Relaxed structures: WO3

One point defect at a time was put into WO3: O vacancy; W vacancy; Li interstitial. The perfect cell has 32 atoms. Its lattice was held, and the atoms relaxed.

A neutral W vacancy in WO3 (Pm-3m), 32-atom cell, spin-polarized, relaxed in PBEsol:
{"group": "Pm-3m", "cell": {"a": 7.599}, "sites": [["O", "6e", 0, 0, 0.2536], ["O", "6f", 0.25, 0.5, 0.5], ["O", "12h", 0, 0.2511, 0.5], ["W", "1b", 0.5, 0.5, 0.5], ["W", "3c", 0, 0.5, 0.5], ["W", "3d", 0, 0, 0.5]]}
